Relaxed structures: SnSiGe2

In SnSiGe2, every Sn atom was replaced by Hf, Ta or Pb. Each began in the structure of SnSiGe2, and the atoms and the lattice relaxed within its symmetry.

HfSiGe2 (P3m1), unstable to distortion according to a learned potential, relaxed in PBE (GPAW):
{"group": "P3m1", "cell": {"a": 4.048, "c": 21.35}, "sites": [["Ge", "1a", 0, 0, 0.3744], ["Ge", "1a", 0, 0, 0.8893], ["Ge", "1b", "1/3", "2/3", 0.0411], ["Ge", "1b", "1/3", "2/3", 0.5267], ["Ge", "1c", "2/3", "1/3", 0.2246], ["Ge", "1c", "2/3", "1/3", 0.7078], ["Hf", "1b", "1/3", "2/3", 0.169], ["Hf", "1b", "1/3", "2/3", 0.6545], ["Hf", "1c", "2/3", "1/3", 0.8323], ["Si", "1a", 0, 0, 0.0033], ["Si", "1a", 0, 0, 0.4888], ["Si", "1c", "2/3", "1/3", 0.3383]]}

TaSiGe2 (P3m1), unstable to distortion according to a learned potential, relaxed in PBE (GPAW):
{"group": "P3m1", "cell": {"a": 3.885, "c": 21.37}, "sites": [["Ge", "1a", 0, 0, 0.3754], ["Ge", "1a", 0, 0, 0.8883], ["Ge", "1b", "1/3", "2/3", 0.0438], ["Ge", "1b", "1/3", "2/3", 0.5315], ["Ge", "1c", "2/3", "1/3", 0.2225], ["Ge", "1c", "2/3", "1/3", 0.7097], ["Si", "1a", 0, 0, 0.0033], ["Si", "1a", 0, 0, 0.4899], ["Si", "1c", "2/3", "1/3", 0.3368], ["Ta", "1b", "1/3", "2/3", 0.1654], ["Ta", "1b", "1/3", "2/3", 0.6543], ["Ta", "1c", "2/3", "1/3", 0.8292]]}

PbSiGe2 (P3m1), relaxed in PBE (GPAW):
{"group": "P3m1", "cell": {"a": 4.225, "c": 21.152}, "sites": [["Ge", "1a", 0, 0, 0.3726], ["Ge", "1a", 0, 0, 0.8907], ["Ge", "1b", "1/3", "2/3", 0.0392], ["Ge", "1b", "1/3", "2/3", 0.5226], ["Ge", "1c", "2/3", "1/3", 0.2236], ["Ge", "1c", "2/3", "1/3", 0.7076], ["Pb", "1b", "1/3", "2/3", 0.1705], ["Pb", "1b", "1/3", "2/3", 0.6542], ["Pb", "1c", "2/3", "1/3", 0.8372], ["Si", "1a", 0, 0, 0.0052], ["Si", "1a", 0, 0, 0.4885], ["Si", "1c", "2/3", "1/3", 0.338]]}

PbSiGe2 (P3m1), held on the lattice of SnSiGe2, relaxed in PBE (GPAW):
{"group": "P3m1", "cell": {"a": 4.177, "c": 20.521}, "sites": [["Ge", "1a", 0, 0, 0.3721], ["Ge", "1a", 0, 0, 0.8901], ["Ge", "1b", "1/3", "2/3", 0.0389], ["Ge", "1b", "1/3", "2/3", 0.5223], ["Ge", "1c", "2/3", "1/3", 0.2227], ["Ge", "1c", "2/3", "1/3", 0.7071], ["Pb", "1b", "1/3", "2/3", 0.1707], ["Pb", "1b", "1/3", "2/3", 0.6544], ["Pb", "1c", "2/3", "1/3", 0.8373], ["Si", "1a", 0, 0, 0.0061], ["Si", "1a", 0, 0, 0.4894], ["Si", "1c", "2/3", "1/3", 0.3387]]}
